Computed properties of Sc2TaNbGe2 (P-4m2)

The starting structure is a calculated one from the Open Quantum Materials Database.

Structure relaxed by r2SCAN in our DFT code. Also run on that structure: the hybrid HSE06 (our DFT code). Relaxed separately: PBEsol (our DFT code) and the machine-learned potential MACE-MPA-0.

Computing times, on virtual CPUs of a shared AMD EPYC server
Method | k-points | One run
r2SCAN (our DFT code) | 10×10×5 | 80 s on 1 CPU
r2SCAN (GPAW) | 10×10×5 | not given
PBEsol (our DFT code) | 10×10×5 | 42 s on 1 CPU
r2SCAN+SOC (our DFT code) | 10×10×5 | 4.6 min on 4 CPUs
v2-sregTM (VASP) | 10×10×5 | not given
HSE06 (our DFT code) | 10×10×5 | 66 s on 8 CPUs
HSEsol (our DFT code) | 10×10×5 | 55 s on 8 CPUs
MACE-MPA-0 | n/a | under 1 s on 1 CPU
PBEsol+DMFT (w2dynamics) | 10×10×6 | not given
One run is the wall time to compute the 6-atom cell from scratch, at fixed geometry with those k-points, plus any analysis of its bands, orbitals and charges, which differs between methods. DMFT's k-points and times are for primitive cells, which can have fewer atoms, and one run covers its bands and all the iterations of its loop.

HSE06 tends to make a metal's bands too wide and its moments too large, so a GGA is often nearer to measurement. The density of states is a broadened average over interpolated bands, and can be 20% or more from the value at the Fermi level itself.

data_Sc2TaNbGe2
_symmetry_space_group_name_H-M 'P-4m2'
_symmetry_Int_Tables_number 115
_cell_length_a 3.922
_cell_length_b 3.922
_cell_length_c 7.393
_cell_angle_alpha 90
_cell_angle_beta 90
_cell_angle_gamma 90
loop_
_atom_site_label
_atom_site_fract_x
_atom_site_fract_y
_atom_site_fract_z
Sc1 0 0.5 0.3498
Ge1 0.5 0 0.266
Nb1 0.5 0.5 0
Ta1 0 0 0

Property | r2SCAN | HSE06 | PBEsol | MACE-MPA-0
Formation energy (eV/atom) | −0.696 | n/a | −0.666 | −0.623
Volume per atom (Å³) | 18.96 | n/a | 18.48 | 19.04
Density of states at E_F (states/eV per atom) | 0.92 | 0.78 | 0.98 | n/a
Highest phonon at Γ (cm⁻¹) | n/a | n/a | 252 | 221

It has no band gap in r2SCAN. It has none in HSE06 or HSEsol either. Dynamical mean-field theory (PBEsol+DMFT in w2dynamics; U = 3 eV and J = 0.48 eV on Nb d) describes the paramagnet at 600 K. Such results depend on U and J. The paramagnet is a Fermi liquid. It has a mass enhancement of 1.0 and no large unscreened d moment.

At 0 K, PBEsol finds it unstable against strain.